Relaxed structures: SrSnO3

Hydrostatic pressure was applied to SrSnO3. The atoms and the lattice relaxed at each pressure.

SrSnO3 (I4/mcm), unstable to distortion according to a learned potential, relaxed in LDA (VASP):
{"group": "I4/mcm", "cell": {"a": 5.623, "c": 8.202}, "sites": [["O", "4a", 0, 0, 0.25], ["O", "8h", 0.1909, 0.3091, 0.5], ["Sn", "4c", 0, 0, 0], ["Sr", "4b", 0, 0.5, 0.25]]}

SrSnO3 (I4/mcm), at 1.5 GPa, relaxed in HSE06 (VASP):
{"group": "I4/mcm", "cell": {"a": 5.655, "c": 8.195}, "sites": [["O", "4a", 0, 0, 0.25], ["O", "8h", 0.1977, 0.3023, 0.5], ["Sn", "4c", 0, 0, 0], ["Sr", "4b", 0, 0.5, 0.25]]}

SrSnO3 (I4/mcm), at 1.5 GPa, relaxed in PBEsol (GPAW):
{"group": "I4/mcm", "cell": {"a": 5.64, "c": 8.213}, "sites": [["O", "4a", 0, 0, 0.25], ["O", "8h", 0.1934, 0.3066, 0.5], ["Sn", "4c", 0, 0, 0], ["Sr", "4b", 0, 0.5, 0.25]]}

SrSnO3 (I4/mcm), at 1.5 GPa, relaxed in r2SCAN (VASP):
{"group": "I4/mcm", "cell": {"a": 5.666, "c": 8.221}, "sites": [["O", "4a", 0, 0, 0.25], ["O", "8h", 0.1973, 0.3027, 0.5], ["Sn", "4c", 0, 0, 0], ["Sr", "4b", 0, 0.5, 0.25]]}

SrSnO3 (I4/mcm), at 1.5 GPa, relaxed in LDA (SIESTA):
{"group": "I4/mcm", "cell": {"a": 5.594, "c": 8.219}, "sites": [["O", "4a", 0, 0, 0.25], ["O", "8h", 0.1868, 0.3132, 0.5], ["Sn", "4c", 0, 0, 0], ["Sr", "4b", 0, 0.5, 0.25]]}

SrSnO3 (I4/mcm), at 3 GPa, relaxed in HSE06 (VASP):
{"group": "I4/mcm", "cell": {"a": 5.637, "c": 8.177}, "sites": [["O", "4a", 0, 0, 0.25], ["O", "8h", 0.1971, 0.3029, 0.5], ["Sn", "4c", 0, 0, 0], ["Sr", "4b", 0, 0.5, 0.25]]}

SrSnO3 (I4/mcm), at 3 GPa, relaxed in PBEsol (GPAW):
{"group": "I4/mcm", "cell": {"a": 5.621, "c": 8.193}, "sites": [["O", "4a", 0, 0, 0.25], ["O", "8h", 0.1929, 0.3071, 0.5], ["Sn", "4c", 0, 0, 0], ["Sr", "4b", 0, 0.5, 0.25]]}

SrSnO3 (I4/mcm), at 3 GPa, relaxed in LDA (SIESTA):
{"group": "I4/mcm", "cell": {"a": 5.576, "c": 8.202}, "sites": [["O", "4a", 0, 0, 0.25], ["O", "8h", 0.1863, 0.3137, 0.5], ["Sn", "4c", 0, 0, 0], ["Sr", "4b", 0, 0.5, 0.25]]}

SrSnO3 (I4/mcm), at 6 GPa, relaxed in HSE06 (VASP):
{"group": "I4/mcm", "cell": {"a": 5.602, "c": 8.142}, "sites": [["O", "4a", 0, 0, 0.25], ["O", "8h", 0.196, 0.304, 0.5], ["Sn", "4c", 0, 0, 0], ["Sr", "4b", 0, 0.5, 0.25]]}

SrSnO3 (I4/mcm), at 6 GPa, relaxed in PBEsol (GPAW):
{"group": "I4/mcm", "cell": {"a": 5.585, "c": 8.157}, "sites": [["O", "4a", 0, 0, 0.25], ["O", "8h", 0.1918, 0.3082, 0.5], ["Sn", "4c", 0, 0, 0], ["Sr", "4b", 0, 0.5, 0.25]]}

SrSnO3 (I4/mcm), at 6 GPa, relaxed in r2SCAN (VASP):
{"group": "I4/mcm", "cell": {"a": 5.613, "c": 8.166}, "sites": [["O", "4a", 0, 0, 0.25], ["O", "8h", 0.1957, 0.3043, 0.5], ["Sn", "4c", 0, 0, 0], ["Sr", "4b", 0, 0.5, 0.25]]}

SrSnO3 (I4/mcm), at 6 GPa, relaxed in LDA (VASP):
{"group": "I4/mcm", "cell": {"a": 5.553, "c": 8.134}, "sites": [["O", "4a", 0, 0, 0.25], ["O", "8h", 0.1888, 0.3112, 0.5], ["Sn", "4c", 0, 0, 0], ["Sr", "4b", 0, 0.5, 0.25]]}
